Relaxed structures: Hf2Ta3VC6

In Hf2Ta3VC6, one Hf atom in 8 (site 2 of 2) was replaced by Sc or Ti. All runs used one cell of 48 atoms, in which the atoms and the lattice relaxed.

Hf2Ta3VC6 (P3m1), relaxed in PBEsol:
{"group": "P3m1", "cell": {"a": 3.152, "c": 15.312}, "sites": [["C", "1a", 0, 0, 0.4089], ["C", "1a", 0, 0, 0.9187], ["C", "1b", "1/3", "2/3", 0.261], ["C", "1b", "1/3", "2/3", 0.7518], ["C", "1c", "2/3", "1/3", 0.0842], ["C", "1c", "2/3", "1/3", 0.5743], ["Hf", "1a", 0, 0, 0.1754], ["Hf", "1a", 0, 0, 0.6634], ["Ta", "1b", "1/3", "2/3", 0.0007], ["Ta", "1b", "1/3", "2/3", 0.4894], ["Ta", "1c", "2/3", "1/3", 0.8356], ["V", "1c", "2/3", "1/3", 0.3365]]}

Sc substituting for Hf (site 2 of 2) in Hf2Ta3VC6 (P3m1), 1 in 8, relaxed in r2SCAN:
{"group": "P3m1", "cell": {"a": 6.337, "c": 15.412}, "sites": [["C", "1a", 0, 0, 0.0814], ["C", "1a", 0, 0, 0.5896], ["C", "1b", "1/3", "2/3", 0.4254], ["C", "1b", "1/3", "2/3", 0.9159], ["C", "1c", "2/3", "1/3", 0.2481], ["C", "1c", "2/3", "1/3", 0.7392], ["C", "3d", 0.0004, 0.5002, 0.0814], ["C", "3d", 0.0013, 0.5007, 0.5903], ["C", "3d", 0.1657, 0.3314, 0.7394], ["C", "3d", 0.1667, 0.3334, 0.248], ["C", "3d", 0.3339, 0.167, 0.4255], ["C", "3d", 0.3355, 0.1678, 0.9172], ["Hf", "1a", 0, 0, 0.3358], ["Hf", "3d", 0.5001, 0.0003, 0.8238], ["Hf", "3d", 0.5001, 0.0003, 0.3366], ["Sc", "1a", 0, 0, 0.8278], ["Ta", "1b", "1/3", "2/3", 0.1645], ["Ta", "1c", "2/3", "1/3", 0.5126], ["Ta", "1c", "2/3", "1/3", 0.9997], ["Ta", "3d", 0.1656, 0.3311, 0.5097], ["Ta", "3d", 0.1665, 0.3331, 0.999], ["Ta", "3d", 0.3336, 0.1668, 0.1645], ["V", "1b", "1/3", "2/3", 0.6606], ["V", "3d", 0.3174, 0.1587, 0.6645]]}

Sc substituting for Hf (site 2 of 2) in Hf2Ta3VC6 (P3m1), 1 in 8, relaxed in PBEsol:
{"group": "P3m1", "cell": {"a": 6.297, "c": 15.328}, "sites": [["C", "1a", 0, 0, 0.0813], ["C", "1a", 0, 0, 0.5904], ["C", "1b", "1/3", "2/3", 0.4258], ["C", "1b", "1/3", "2/3", 0.9155], ["C", "1c", "2/3", "1/3", 0.2481], ["C", "1c", "2/3", "1/3", 0.7381], ["C", "3d", 0.0004, 0.5002, 0.0813], ["C", "3d", 0.001, 0.5005, 0.5913], ["C", "3d", 0.1658, 0.3317, 0.7389], ["C", "3d", 0.1667, 0.3334, 0.2481], ["C", "3d", 0.3339, 0.167, 0.4258], ["C", "3d", 0.335, 0.1675, 0.9165], ["Hf", "1a", 0, 0, 0.3361], ["Hf", "3d", 0.5001, 0.0002, 0.8241], ["Hf", "3d", 0.5001, 0.0003, 0.3366], ["Sc", "1a", 0, 0, 0.8271], ["Ta", "1b", "1/3", "2/3", 0.1645], ["Ta", "1c", "2/3", "1/3", 0.512], ["Ta", "1c", "2/3", "1/3", 0.9994], ["Ta", "3d", 0.1659, 0.3318, 0.5098], ["Ta", "3d", 0.1665, 0.333, 0.9986], ["Ta", "3d", 0.3335, 0.1667, 0.1647], ["V", "1b", "1/3", "2/3", 0.6615], ["V", "3d", 0.3207, 0.1604, 0.6645]]}

Ti substituting for Hf (site 2 of 2) in Hf2Ta3VC6 (P3m1), 1 in 8, relaxed in r2SCAN:
{"group": "P3m1", "cell": {"a": 6.331, "c": 15.35}, "sites": [["C", "1a", 0, 0, 0.0804], ["C", "1a", 0, 0, 0.5895], ["C", "1b", "1/3", "2/3", 0.4259], ["C", "1b", "1/3", "2/3", 0.9154], ["C", "1c", "2/3", "1/3", 0.2478], ["C", "1c", "2/3", "1/3", 0.7393], ["C", "3d", 0.0024, 0.5012, 0.592], ["C", "3d", 0.1608, 0.3216, 0.7423], ["C", "3d", 0.1668, 0.3335, 0.2477], ["C", "3d", 0.329, 0.1645, 0.9143], ["C", "3d", 0.3343, 0.1671, 0.4259], ["C", "3d", 0.5002, 0.0005, 0.0803], ["Hf", "1a", 0, 0, 0.3358], ["Hf", "3d", 0.5002, 0.0004, 0.3369], ["Hf", "3d", 0.5004, 0.0009, 0.8232], ["Ta", "1b", "1/3", "2/3", 0.1637], ["Ta", "1c", "2/3", "1/3", 0.5146], ["Ta", "1c", "2/3", "1/3", 0.9981], ["Ta", "3d", 0.1651, 0.3302, 0.5104], ["Ta", "3d", 0.1664, 0.3329, 0.9978], ["Ta", "3d", 0.3338, 0.1669, 0.1638], ["Ti", "1a", 0, 0, 0.8272], ["V", "1b", "1/3", "2/3", 0.6613], ["V", "3d", 0.3096, 0.1548, 0.6657]]}

Ti substituting for Hf (site 2 of 2) in Hf2Ta3VC6 (P3m1), 1 in 8, relaxed in PBEsol:
{"group": "P3m1", "cell": {"a": 6.291, "c": 15.264}, "sites": [["C", "1a", 0, 0, 0.0803], ["C", "1a", 0, 0, 0.5902], ["C", "1b", "1/3", "2/3", 0.4263], ["C", "1b", "1/3", "2/3", 0.9148], ["C", "1c", "2/3", "1/3", 0.2478], ["C", "1c", "2/3", "1/3", 0.7379], ["C", "3d", 0.002, 0.501, 0.593], ["C", "3d", 0.1611, 0.3223, 0.7418], ["C", "3d", 0.1668, 0.3335, 0.2478], ["C", "3d", 0.3287, 0.1643, 0.9136], ["C", "3d", 0.3343, 0.1672, 0.4262], ["C", "3d", 0.5002, 0.0005, 0.0801], ["Hf", "1a", 0, 0, 0.3361], ["Hf", "3d", 0.5002, 0.0004, 0.337], ["Hf", "3d", 0.5004, 0.0007, 0.8234], ["Ta", "1b", "1/3", "2/3", 0.1638], ["Ta", "1c", "2/3", "1/3", 0.5141], ["Ta", "1c", "2/3", "1/3", 0.9975], ["Ta", "3d", 0.1655, 0.3309, 0.5106], ["Ta", "3d", 0.1664, 0.3328, 0.9975], ["Ta", "3d", 0.3337, 0.1668, 0.1638], ["Ti", "1a", 0, 0, 0.8266], ["V", "1b", "1/3", "2/3", 0.6626], ["V", "3d", 0.312, 0.156, 0.6657]]}
